Relaxed structures: Na2ScO6I

In Na2ScO6I, every I atom was replaced by Cl or Br. Each began in the structure of Na2ScO6I, and the atoms and the lattice relaxed within its symmetry.

Na2ScO6I (R-3), relaxed in rVV10 (our DFT code):
{"group": "R-3", "cell": {"a": 5.545, "c": 13.598}, "sites": [["I", "3b", 0, 0, 0.5], ["Na", "6c", 0, 0, 0.2534], ["O", "18f", 0.0199, 0.4316, 0.2474], ["Sc", "3a", 0, 0, 0]]}

Na2ScO6I (R-3), relaxed in SOGGA (VASP):
{"group": "R-3", "cell": {"a": 5.484, "c": 13.434}, "sites": [["I", "3b", 0, 0, 0.5], ["Na", "6c", 0, 0, 0.2525], ["O", "18f", 0.0203, 0.5813, 0.2469], ["Sc", "3a", 0, 0, 0]]}

Na2ScO6I (R-3), relaxed in MS2 (VASP):
{"group": "R-3", "cell": {"a": 5.487, "c": 13.474}, "sites": [["I", "3b", 0, 0, 0.5], ["Na", "6c", 0, 0, 0.2528], ["O", "18f", 0.0222, 0.5856, 0.2466], ["Sc", "3a", 0, 0, 0]]}

Na2ScO6Cl (R-3), relaxed in PBEsol (VASP):
{"group": "R-3", "cell": {"a": 5.24, "c": 12.705}, "sites": [["Cl", "3b", 0, 0, 0.5], ["Na", "6c", 0, 0, 0.2514], ["O", "18f", 0.0392, 0.5735, 0.2424], ["Sc", "3a", 0, 0, 0]]}

Na2ScO6Cl (R-3), relaxed in r2SCAN (our DFT code):
{"group": "R-3", "cell": {"a": 5.235, "c": 12.698}, "sites": [["Cl", "3b", 0, 0, 0.5], ["Na", "6c", 0, 0, 0.2516], ["O", "18f", 0.0401, 0.5738, 0.2421], ["Sc", "3a", 0, 0, 0]]}

Na2ScO6Cl (R-3), relaxed in rVV10 (our DFT code):
{"group": "R-3", "cell": {"a": 5.321, "c": 12.837}, "sites": [["Cl", "3b", 0, 0, 0.5], ["Na", "6c", 0, 0, 0.2523], ["O", "18f", 0.0386, 0.5835, 0.2435], ["Sc", "3a", 0, 0, 0]]}

Na2ScO6Cl (R-3), relaxed in SOGGA (VASP):
{"group": "R-3", "cell": {"a": 5.229, "c": 12.681}, "sites": [["Cl", "3b", 0, 0, 0.5], ["Na", "6c", 0, 0, 0.2512], ["O", "18f", 0.0394, 0.5723, 0.2422], ["Sc", "3a", 0, 0, 0]]}

Na2ScO6Cl (R-3), relaxed in MS2 (VASP):
{"group": "R-3", "cell": {"a": 5.253, "c": 12.726}, "sites": [["Cl", "3b", 0, 0, 0.5], ["Na", "6c", 0, 0, 0.2514], ["O", "18f", 0.0405, 0.5792, 0.2424], ["Sc", "3a", 0, 0, 0]]}

Na2ScO6Br (R-3), relaxed in PBEsol (VASP):
{"group": "R-3", "cell": {"a": 5.387, "c": 13.062}, "sites": [["Br", "3b", 0, 0, 0.5], ["Na", "6c", 0, 0, 0.2525], ["O", "18f", 0.029, 0.5818, 0.2456], ["Sc", "3a", 0, 0, 0]]}

Na2ScO6Br (R-3), relaxed in r2SCAN (our DFT code):
{"group": "R-3", "cell": {"a": 5.371, "c": 13.036}, "sites": [["Br", "3b", 0, 0, 0.5], ["Na", "6c", 0, 0, 0.2527], ["O", "18f", 0.0306, 0.5815, 0.245], ["Sc", "3a", 0, 0, 0]]}

Na2ScO6Br (R-3), relaxed in rVV10 (our DFT code):
{"group": "R-3", "cell": {"a": 5.46, "c": 13.194}, "sites": [["Br", "3b", 0, 0, 0.5], ["Na", "6c", 0, 0, 0.2535], ["O", "18f", 0.0284, 0.5895, 0.2466], ["Sc", "3a", 0, 0, 0]]}

Na2ScO6Br (R-3), relaxed in SOGGA (VASP):
{"group": "R-3", "cell": {"a": 5.378, "c": 13.036}, "sites": [["Br", "3b", 0, 0, 0.5], ["Na", "6c", 0, 0, 0.2524], ["O", "18f", 0.0291, 0.581, 0.2455], ["Sc", "3a", 0, 0, 0]]}

Na2ScO6Br (R-3), relaxed in MS2 (VASP):
{"group": "R-3", "cell": {"a": 5.395, "c": 13.078}, "sites": [["Br", "3b", 0, 0, 0.5], ["Na", "6c", 0, 0, 0.2531], ["O", "18f", 0.0307, 0.5865, 0.2455], ["Sc", "3a", 0, 0, 0]]}

Na2ScO6Br (R-3), held on the lattice of Na2ScO6I, relaxed in HSE06 (our DFT code):
{"group": "R-3", "cell": {"a": 5.472, "c": 13.444}, "sites": [["Br", "3b", 0, 0, 0.5], ["Na", "6c", 0, 0, 0.2508], ["O", "18f", 0.0318, 0.4649, 0.2431], ["Sc", "3a", 0, 0, 0]]}

Na2ScO6Br (R-3), held on the lattice of Na2ScO6I, relaxed in PBEsol (VASP):
{"group": "R-3", "cell": {"a": 5.49, "c": 13.458}, "sites": [["Br", "3b", 0, 0, 0.5], ["Na", "6c", 0, 0, 0.2516], ["O", "18f", 0.0285, 0.4545, 0.2447], ["Sc", "3a", 0, 0, 0]]}

Na2ScO6Br (R-3), held on the lattice of Na2ScO6I, relaxed in r2SCAN (our DFT code):
{"group": "R-3", "cell": {"a": 5.48, "c": 13.436}, "sites": [["Br", "3b", 0, 0, 0.5], ["Na", "6c", 0, 0, 0.2517], ["O", "18f", 0.0303, 0.4573, 0.244], ["Sc", "3a", 0, 0, 0]]}

Na2ScO6Br (R-3), held on the lattice of Na2ScO6I, relaxed in rVV10 (our DFT code):
{"group": "R-3", "cell": {"a": 5.545, "c": 13.598}, "sites": [["Br", "3b", 0, 0, 0.5], ["Na", "6c", 0, 0, 0.2529], ["O", "18f", 0.027, 0.5842, 0.246], ["Sc", "3a", 0, 0, 0]]}

Na2ScO6Br (R-3), held on the lattice of Na2ScO6I, relaxed in SOGGA (VASP):
{"group": "R-3", "cell": {"a": 5.484, "c": 13.434}, "sites": [["Br", "3b", 0, 0, 0.5], ["Na", "6c", 0, 0, 0.2515], ["O", "18f", 0.0288, 0.5728, 0.2445], ["Sc", "3a", 0, 0, 0]]}

Na2ScO6Br (R-3), held on the lattice of Na2ScO6I, relaxed in MS2 (VASP):
{"group": "R-3", "cell": {"a": 5.487, "c": 13.48}, "sites": [["Br", "3b", 0, 0, 0.5], ["Na", "6c", 0, 0, 0.251], ["O", "18f", 0.0297, 0.4509, 0.2444], ["Sc", "3a", 0, 0, 0]]}
